Relaxed structures: PtSTe

Films of PtSTe with (11-20) faces were cut to different thicknesses. Each has the bulk's composition, and bare surfaces. The in-plane lattice was held at the bulk's, and all atoms relaxed.

PtSTe (P3m1), relaxed in PBE (VASP):
{"group": "P3m1", "cell": {"a": 3.864, "c": 5.045}, "sites": [["Pt", "1b", "1/3", "2/3", 0.9828], ["S", "1a", 0, 0, 0.7524], ["Te", "1c", "2/3", "1/3", 0.2648]]}

The (11-20) surface of PtSTe (P3m1), 3.8 Å film, relaxed in PBE (VASP):
6
Lattice="5.0452 0 0 0 6.6927 0 0 0 14.9181" pbc="T T F"
Te 3.528 6.135 6.095
S 1.517 2.789 7.37
Pt 0 1.116 7.458
Pt 0 4.462 7.46
S 1.517 6.135 7.548
Te 3.528 2.788 8.823

The (11-20) surface of PtSTe (P3m1), 5.8 Å film, relaxed in PBE (VASP):
9
Lattice="5.0452 0 0 0 6.6927 0 0 0 16.8362" pbc="T T F"
Te 3.668 5.75 6.582
S 1.296 3.163 6.72
Pt 0.121 1.153 6.76
Te 3.428 2.356 8.418
Pt 0.048 4.419 8.418
S 1.49 6.557 8.418
Pt 0.121 1.153 10.077
S 1.296 3.163 10.116
Te 3.668 5.75 10.254

The (11-20) surface of PtSTe (P3m1), 7.7 Å film, relaxed in PBE (VASP):
12
Lattice="5.0452 0 0 0 6.6927 0 0 0 18.7544" pbc="T T F"
Te 4.087 5.617 6.262
S 1.061 3.315 6.572
Pt 0.217 1.188 6.754
Te 3.545 2.276 8.412
Pt 5.028 4.445 8.462
S 1.198 6.584 8.524
S 1.198 3.238 10.23
Pt 5.028 1.098 10.292
Te 3.545 5.622 10.342
Pt 0.217 4.534 12
S 1.061 6.661 12.183
Te 4.087 2.27 12.492

The (11-20) surface of PtSTe (P3m1), 9.6 Å film, relaxed in PBE (VASP):
15
Lattice="5.0452 0 0 0 6.6927 0 0 0 20.6725" pbc="T T F"
Te 4.05 5.706 6.314
S 1.174 3.319 6.599
Pt 0.304 1.216 6.798
Te 3.578 2.255 8.369
Pt 0.002 4.434 8.435
S 1.197 6.568 8.527
Pt 4.993 1.073 10.336
S 1.116 3.246 10.336
Te 3.553 5.573 10.336
S 1.197 6.568 12.146
Pt 0.002 4.434 12.237
Te 3.578 2.255 12.303
Pt 0.304 1.216 13.875
S 1.174 3.319 14.074
Te 4.05 5.706 14.359
